Relaxed structures: MnFe5

Biaxial strain was applied to MnFe5 in the (010) plane. Positive strain is tensile. Indices refer to the conventional cell of the ordered crystal (P2/m). On the cubic axes of the simpler crystal in which Mn and Fe aren't told apart, (010) is of the type {110}. The atoms and the rest of the lattice relaxed, so that the only stress is the imposed one.

MnFe5 (P2/m), -1% biaxial strain in the (010) plane, spin-polarized, relaxed in PBEsol:
{"group": "P2/m", "cell": {"a": 2.377, "b": 3.971, "c": 6.762, "beta": 90.03}, "sites": [["Fe", "1a", 0, 0, 0], ["Fe", "2m", 0.3358, 0, 0.3343], ["Fe", "2n", 0.3337, 0.5, 0.8323], ["Mn", "1f", 0, 0.5, 0.5]]}

MnFe5 (P2/m), -0.5% biaxial strain in the (010) plane, spin-polarized, relaxed in PBEsol:
{"group": "P2/m", "cell": {"a": 2.389, "b": 3.957, "c": 6.796, "beta": 90.03}, "sites": [["Fe", "1a", 0, 0, 0], ["Fe", "2m", 0.3357, 0, 0.3345], ["Fe", "2n", 0.3337, 0.5, 0.8322], ["Mn", "1f", 0, 0.5, 0.5]]}

MnFe5 (P2/m), +0.5% biaxial strain in the (010) plane, spin-polarized, relaxed in PBEsol:
{"group": "P2/m", "cell": {"a": 2.413, "b": 3.929, "c": 6.865, "beta": 90.03}, "sites": [["Fe", "1a", 0, 0, 0], ["Fe", "2m", 0.3355, 0, 0.3348], ["Fe", "2n", 0.3336, 0.5, 0.832], ["Mn", "1f", 0, 0.5, 0.5]]}

MnFe5 (P2/m), +1% biaxial strain in the (010) plane, spin-polarized, relaxed in PBEsol:
{"group": "P2/m", "cell": {"a": 2.425, "b": 3.915, "c": 6.899, "beta": 90.03}, "sites": [["Fe", "1a", 0, 0, 0], ["Fe", "2m", 0.3355, 0, 0.335], ["Fe", "2n", 0.3335, 0.5, 0.8319], ["Mn", "1f", 0, 0.5, 0.5]]}

MnFe5 (P2/m), +1% biaxial strain in the (010) plane, other dimensions held, spin-polarized, relaxed in PBEsol:
{"group": "P2/m", "cell": {"a": 2.425, "b": 3.943, "c": 6.899, "beta": 90.03}, "sites": [["Fe", "1a", 0, 0, 0], ["Fe", "2m", 0.3353, 0, 0.335], ["Fe", "2n", 0.3337, 0.5, 0.8319], ["Mn", "1f", 0, 0.5, 0.5]]}
